Trigonal BaSrNi6 from first principles

The starting structure is that of BaSrPb6 (P3m1), with Pb replaced by Ni.

Method
VASP relaxed the atoms and the lattice in PBE, with PBE PAW potentials (Ni_pv, Sr_sv, Ba_sv_GW), a 520 eV cutoff, Gaussian smearing of 0.1 eV and 5×5×2 k-points along the computed cell's own vectors. The spins are collinear and spin–orbit coupling is left out, so no moment has an orbital part. An atom's moment is the part within a sphere round it, so the atoms' moments needn't add up to the cell's. In a test, a search of spin orders like the one below ended with antiparallel spins for three in four known antiferromagnets, and with parallel ones for seven in eight ferromagnets.

Computing times, on virtual CPUs of a shared Intel Xeon server
Method | k-points | Work | Runs | Total CPU time
PBE (VASP) | 5×5×2 | 1 cell of 24 atoms, relaxed | 14 | 40 h
A total includes any relaxation, mostly from another method's geometry, and further runs for band edges, spin states, other properties or references, whose cells and meshes can differ.

A machine-learned potential finds that the relaxed structure, once disturbed, distorts and gains about 124 meV per atom or more. The atoms moved far, or the cell changed much in shape, as it relaxed. So its bonds may not be those of the starting structure. The PBE formation energy is against the pure elements, each relaxed by the same method, and has no fitted corrections. In a test on known compounds, such values lay typically 0.05 eV per atom from measured enthalpies, and over 0.18 in one case of ten.

Results
Property | Method and value
Net spin moment of the 24-atom cell | PBE gives 5.85 μB
Formation energy | PBE gives 0.302 eV/atom
Volume | PBE gives 17.79 Å³ per atom

In PBE the state given has parallel spins, and no gap or one of under 0.1 eV. Its spins started with sizes of 1.5 μB on Ni. The crystal was first relaxed from a start with parallel spins, and two other patterns of signs were then tried at that geometry. The first state is the one given. The nearest other had antiparallel spins that don't cancel, with a net moment of 0.41 μB for this cell, and lay 8 meV per atom of Ni above it. So small a difference leaves the true order open. The relaxation kept the symmetry of the atoms and their starting spins. Any distortions of under 0.02 Å were then averaged out.

As the formation energy is positive, the crystal is unstable against its elements in this method.

Structure
The crystal is trigonal (P3m1). Its 24-atom cell in extended XYZ format, in Å:
24
Lattice="6.676 0 0 -3.338 5.7816 0 0 0 11.0643" pbc="T T T"
Ni 2.102 1.213 4.494
Ni 4.574 1.213 4.494
Ni 3.338 3.355 4.494
Ni 4.578 2.643 6.556
Ni 2.098 2.643 6.556
Ni 3.338 0.495 6.556
Ni -1.18 3.173 10.13
Ni 1.18 3.173 10.13
Ni 0 5.216 10.13
Ni 1.179 0.681 0.947
Ni 5.497 0.681 0.947
Ni 3.338 4.421 0.947
Ni 2.187 5.117 3.117
Ni -2.187 5.117 3.117
Ni 0 1.329 3.117
Ni 1.156 4.522 7.968
Ni -1.156 4.522 7.968
Ni 0 2.519 7.968
Sr 0 0 6.109
Sr 0 0 9.484
Sr 0 3.854 1.586
Ba 3.338 1.927 1.888
Ba 3.338 1.927 9.132
Ba 0 3.854 4.93

Spin moments in μB, in the same order of atoms:
PBE: 0.42 0.42 0.42 0.38 0.38 0.38 0.27 0.27 0.27 0.26 0.26 0.26 0.41 0.41 0.41 0.42 0.42 0.42 −0.02 −0.02 −0.02 −0.01 −0.01 −0.02